Computed properties of HfTi3Ta4Cr4 (P2/m)

This crystal was derived from TiTaCr (Imma) by replacing 25% of the Ti by Hf in an ordered pattern.

Method
Our DFT code relaxed the cell in r2SCAN, with our DFT code's soft PAW datasets, plane waves to 500 eV, Gaussian smearing of 0.1 eV. A copy was also relaxed with the hybrid HSE06 (our DFT code), PBEsol (our DFT code) and the machine-learned potential SevenNet-0.

Computing times, on virtual CPUs of a shared AMD EPYC server
Method | k-points | One run
r2SCAN (our DFT code) | 7×7×5 | 2.3 min on 1 CPU
r2SCAN (VASP) | 7×7×5 | not given
PBEsol (our DFT code) | 7×7×5 | 90 s on 1 CPU
r2SCAN+rVV10 (our DFT code) | 7×7×5 | 1.8 min on 4 CPUs
HSE06 (our DFT code) | 7×7×5 | 77 s on 8 CPUs
SevenNet-0 | n/a | under 1 s on 1 CPU
One run is the wall time to compute the 12-atom cell from scratch, at fixed geometry with those k-points, plus any analysis of its bands, orbitals and charges, which differs between methods.

The properties listed below are for a state with no moment on Cr. HSE06 tends to make a metal's bands too wide and its moments too large, so a GGA is often nearer to measurement. The density of states is a broadened average over interpolated bands, and can be 20% or more from the value at the Fermi level itself.

Structure
Monoclinic, P2/m (No. 10), with a = 5.390 Å, b = 4.898 Å, c = 7.127 Å, β = 90.1°
Hf 1d (1/2, 0, 0)
Ti 1f (0, 1/2, 1/2), 1a (0, 0, 0), 1h (1/2, 1/2, 1/2)
Cr 4o (0.245, 0.254, 0.254)
Ta 2n (0.757, 1/2, 0.126), 2m (0.246, 0, 0.620)

Properties
Property | Method and value
Formation energy (eV/atom) | r2SCAN gives 0.150, HSE06 gives 0.404, PBEsol gives 0.045, SevenNet-0 gives 0.012
Volume per atom (Å³) | r2SCAN gives 15.68, HSE06 gives 15.65, PBEsol gives 15.33, SevenNet-0 gives 15.92
Bulk modulus (GPa) | PBEsol gives 191, SevenNet-0 gives 185
Density of states within 0.4 eV of E_F (states/eV per atom) | r2SCAN gives 0.94, HSE06 gives 0.62, PBEsol gives 0.96
Shear modulus (GPa) | PBEsol gives 63, SevenNet-0 gives 40
Debye temperature from elasticity (K) | PBEsol gives 317, SevenNet-0 gives 257

It has no band gap in r2SCAN. It has none in HSE06 either.

Stability
At 0 K, PBEsol finds no imaginary vibration at the zone centre. In r2SCAN it is unstable against its elements.